HfZr4VN6 (Pm)

This crystal was built from HfZr4TiN6 (Pm; itself made from ZrN by substitution) by replacing Ti by V.

How was it computed?
We optimised the atoms and lattice with plane-wave PBEsol in VASP, keeping the symmetry. We then ran r2SCAN (VASP) on the result. For comparison we relaxed it with the machine-learned potential MACE-MPA-0.

Computing times, on virtual CPUs of a shared server
Method | k-points | One run
PBEsol (VASP) | 6×10×4 | 4.3 min on 8 CPUs
r2SCAN (VASP) | 6×10×4 | 13 min on 16 CPUs
MACE-MPA-0 | n/a | under 1 s on 1 CPU
One run is the wall time to compute the 12-atom cell from scratch, at fixed geometry with those k-points, plus any analysis of its bands, orbitals and charges, which differs between methods.

The density of states is a broadened average over interpolated bands, and can be 20% or more from the value at the Fermi level itself. The spins were started parallel, and another order may lie lower.

Where are the atoms?
The crystal is monoclinic (Pm). Its primitive cell in extended XYZ format, in Å:
12
Lattice="5.485 0 -0.0055 0 3.1746 0 -0.0077 0 7.7427" pbc="T T T"
N 0.05 0 7.732
N 3.618 0 5.203
N 1.8 0 2.547
N 2.673 1.587 7.676
N 0.946 1.587 5.246
N 4.593 1.587 2.56
V 1.831 0 6.435
Zr 0.012 0 3.9
Zr 3.638 0 1.265
Zr 4.556 1.587 6.454
Zr 2.727 1.587 3.925
Hf 0.929 1.587 1.228

What is known of its stability?
At 0 K, MACE-MPA-0 finds no imaginary vibration in a supercell of 24 atoms.

What does the calculation predict?
Property | PBEsol | MACE-MPA-0 | r2SCAN
Formation energy (eV/atom) | −1.802 | −1.608 | n/a
Spin moment per atom (μB) | 0.07 | n/a | 0.01
Volume per atom (Å³) | 11.24 | 11.65 | n/a
Bulk modulus (GPa) | n/a | 234 | n/a
Density of states within 0.4 eV of E_F (states/eV per atom) | 0.40 | n/a | 0.40

It has no band gap in PBEsol, and the states at the Fermi level are mainly V d and Zr d.